ScAlGeSe (I-4m2)

ScAlGeSe was modelled from Sc2GeSe (Pmmn) by rearranging the Ge and Se atoms into a pattern of space group P4/mmm, then replacing 50% of the Sc by Al in an ordered pattern.

The geometry is from r2SCAN (VASP, 500 eV cutoff) under symmetry constraints. Single-point runs followed with the hybrid HSE06 (VASP). Values from PBEsol (GPAW) and the machine-learned potential SevenNet-0 follow a separate relaxation.

Computing times, on virtual CPUs of a shared Intel Xeon server
Method | k-points | One run
r2SCAN (VASP) | 7×7×7 | not given
PBEsol (GPAW) | 7×7×7 | 19 min on 2 CPUs
TPSS (VASP) | 7×7×7 | not given
TM (VASP) | 7×7×7 | not given
HSE06 (VASP) | 6×6×6 | not given
SevenNet-0 | n/a | under 1 s on 1 CPU
One run is the wall time to compute the 8-atom cell from scratch, at fixed geometry with those k-points, plus any analysis of its bands, orbitals and charges, which differs between methods. HSE06 (VASP) takes its exact exchange from every second k-point along each axis.

HSE06 tends to make a metal's bands too wide and its moments too large, so a GGA is often nearer to measurement. The density of states is a broadened average over interpolated bands, and can be 20% or more from the value at the Fermi level itself.

The crystal is tetragonal (I-4m2). Its primitive cell in POSCAR format:
ScAlGeSe
1.0
3.9293 0 -3.8513
-3.8513 0 -3.9293
0.039 5.349 -3.8903
Al Sc Ge Se
2 2 2 2
Direct
0.3765 0.3765 0
0.6265 0.1265 0.5
0.8765 0.8765 0
0.1265 0.6265 0.5
0.6198 0.6198 0.5134
0.1332 0.1332 0.4866
0.3793 0.8793 0.9945
0.8737 0.3737 0.0055

Property | r2SCAN | HSE06 | PBEsol | SevenNet-0
Formation energy (eV/atom) | −0.719 | n/a | −0.666 | −0.746
Volume per atom (Å³) | 20.24 | n/a | 19.76 | 20.06
Density of states within 0.4 eV of E_F (states/eV per atom) | 0.31 | 0.24 | 0.37 | n/a

It has no band gap in r2SCAN, and the states at the Fermi level are mainly Sc d and Ge p. It has none in HSE06 either.

At 0 K, r2SCAN finds a vibration that is very soft or unstable. Its r2SCAN energy of mixing from Sc2GeSe and Al2GeSe in the P4/mmm structure is +87 meV/atom.